Crystal record: Sr4AlGaTa2O12 (P4/m)

Sr4AlGaTa2O12 was derived from Sr2GaTaO6 (I4/m) by rearranging the Ga and Ta atoms into a pattern of space group P4/mcc, then replacing 50% of the Ga by Al in an ordered pattern.

How was it computed?
The geometry is from PBEsol (VASP, 520 eV cutoff) under symmetry constraints. Single-point runs followed with the hybrid HSE06@PBE (GPAW) and r2SCAN (GPAW). Values from the machine-learned potential SevenNet-l3i5 follow a separate relaxation.

Computing times, on virtual CPUs of a shared server
Method | k-points | One run
PBEsol (VASP) | 4×4×3 | not given
r2SCAN (GPAW) | 4×4×3 | 30 min on 8 CPUs
HSE06@PBE (GPAW) | 2×2×2 | 4.3 min on 4 CPUs
SevenNet-l3i5 | n/a | 1.4 s on 1 CPU
One run is the wall time to compute the 20-atom cell from scratch, at fixed geometry with those k-points, plus any analysis of its bands, orbitals and charges, which differs between methods.

Where are the atoms?
The crystal is tetragonal, P4/m (No. 83), with a = 5.508 Å, c = 7.963 Å. Its sites are O 4j (0.269, 0.235, 0), 4k (0.209, 0.287, 1/2), 2h (1/2, 1/2, 0.244), 2g (0, 0, 0.250); Al 1c (1/2, 1/2, 0); Ta 1b (0, 0, 1/2), 1a (0, 0, 0); Sr 4i (0, 1/2, 0.247); Ga 1d (1/2, 1/2, 1/2).

What does the calculation predict?
Property | Method and value
Band gap (eV) | PBEsol gives 2.98, HSE06@PBE gives 4.86, r2SCAN gives 3.44
Formation energy (eV/atom) | PBEsol gives −3.006, SevenNet-l3i5 gives −2.882
Volume per atom (Å³) | PBEsol gives 12.08, SevenNet-l3i5 gives 12.51
Harmonic-mean electron mass (m_e) | PBEsol gives 1.011

In PBEsol the gap is nearly direct in this ordered cell; the valence edge is mainly O p; the conduction edge is mainly Ta d and O p.

What is known of its stability?
At 0 K, SevenNet-l3i5 finds a vibration that is very soft or unstable.